Tetragonal Cu2CdPbS4 from first principles

This crystal was built from Cu2CdGeS4 (I-42m) by replacing Ge by Pb.

Method
Our DFT code relaxed the cell in r2SCAN, with our DFT code's soft PAW datasets, plane waves to 500 eV, Gaussian smearing of 0.1 eV. A copy was also relaxed with PBEsol (our DFT code) and the machine-learned potential PET-MAD-S 1.6.

Computing times, on virtual CPUs of a shared AMD EPYC server
Method | k-points | One run
r2SCAN (our DFT code) | 9×9×9 | 98 s on 1 CPU
PBEsol (our DFT code) | 9×9×9 | 68 s on 1 CPU
rSCAN (GPAW) | 9×9×9 | not given
MS0 (VASP) | 9×9×9 | not given
HSE06 (our DFT code) | 9×9×9 | 53 s on 16 CPUs
PET-MAD-S 1.6 | n/a | under 1 s on 1 CPU
One run is the wall time to compute the 8-atom cell from scratch, at fixed geometry with those k-points, plus any analysis of its bands, orbitals and charges, which differs between methods.

The formation energy's elemental references include the S8 molecule. The density of states is a broadened average over interpolated bands, and can be 20% or more from the value at the Fermi level itself.

Structure
Tetragonal, I-42m (No. 121), with a = 5.637 Å, c = 11.114 Å
S 8i (0.246, 0.246, 0.1459)
Cu 4d (0, 1/2, 1/4)
Pb 2b (0, 0, 1/2)
Cd 2a (0, 0, 0)

Properties
Property | r2SCAN | PBEsol | PET-MAD-S 1.6
Formation energy (eV/atom) | −0.448 | −0.340 | −0.449
Volume per atom (Å³) | 22.07 | 21.50 | 22.05
Bulk modulus (GPa) | n/a | 68 | 67
Density of states at E_F (states/eV per atom) | 0.21 | 0.26 | n/a
Shear modulus (GPa) | n/a | 21 | 22
Debye temperature from elasticity (K) | n/a | 233 | 240
Highest phonon at Γ (cm⁻¹) | 302 | 300 | 302

It has no band gap in r2SCAN, and the states at the Fermi level are mainly S p and Cu d.

Stability
At 0 K, r2SCAN finds no imaginary vibration at the zone centre.